Magnetic moments of TbNi4Tl2Si4 (I-42m)

The starting structure is that of EuIn2Ir4Ge4 (I-42m), with Eu replaced by Tb, Ir replaced by Ni, In replaced by Tl, and Ge replaced by Si.

Method
VASP relaxed the atoms and the lattice in PBE, with PBE PAW potentials (Si, Ni_pv, Tb_3, Tl_d), a 520 eV cutoff, Gaussian smearing of 0.1 eV and 5×5×5 k-points along the computed cell's own vectors. The spins are collinear and spin–orbit coupling is left out, so no moment has an orbital part. An atom's moment is the part within a sphere round it, so the atoms' moments needn't add up to the cell's.

Computing times, on virtual CPUs of a shared Intel Xeon server
Method | k-points | Work | Runs | Total CPU time
PBE (VASP) | 5×5×5 | 1 cell of 11 atoms, relaxed | 6 | 3 h
A total includes any relaxation, mostly from another method's geometry, and further runs for band edges, spin states, other properties or references, whose cells and meshes can differ.

The 4f electrons of Tb are frozen in the core, as in Tb³⁺, so no computed moment includes theirs. By Hund's rules the free ion has 9 μB, from spin and orbit together, and a crystal's field can lower that. The PBE formation energy is against the pure elements, each relaxed by the same method, and has no fitted corrections. In a test on known compounds, such values lay typically 0.05 eV per atom from measured enthalpies, and over 0.18 in one case of ten. It doesn't show whether the crystal is stable against other compounds.

Structure
The crystal is tetragonal (I-42m). Its 11-atom cell in JSON:
{"lattice_angstrom": [[-3.4026, 3.4026, 3.9052], [3.4026, -3.4026, 3.9052], [3.4026, 3.4026, -3.9052]], "species": ["Si", "Si", "Si", "Si", "Ni", "Ni", "Ni", "Ni", "Tb", "Tl", "Tl"], "fractional": [[0.1237, 0.1237, 0.6309], [0.4928, 0.4928, 0.3691], [0.5072, 0.8763, 0.0], [0.8763, 0.5072, 0.0], [0.5377, 0.2414, 0.0], [0.2414, 0.5377, 0.0], [0.7586, 0.7586, 0.2964], [0.4623, 0.4623, 0.7036], [0.0, 0.0, 0.0], [0.5, 0.0, 0.5], [0.0, 0.5, 0.5]]}

Spin moments in μB, without the 4f electrons of Tb, in the same order of atoms:
PBE: 0.00 0.00 0.00 0.00 0.00 0.00 0.00 0.00 0.00 0.00 0.00

Results
Net spin moment of the 11-atom cell, without the 4f electrons of Tb: PBE gives 0.00 μB
Formation energy: PBE gives −0.267 eV/atom
Volume: PBE gives 16.44 Å³ per atom

In PBE the state given has no atom with a moment of 0.1 μB or more, and no gap or one of under 0.1 eV. Its spins started with sizes of 1.5 μB on Ni. The crystal was first relaxed from a start with parallel spins, and two other patterns of signs were then tried at that geometry. Both ended with much the same moments as the first. An order that wasn't tried may lie lower. The relaxation kept the symmetry of the atoms and their starting spins. Any distortions of under 0.02 Å were then averaged out.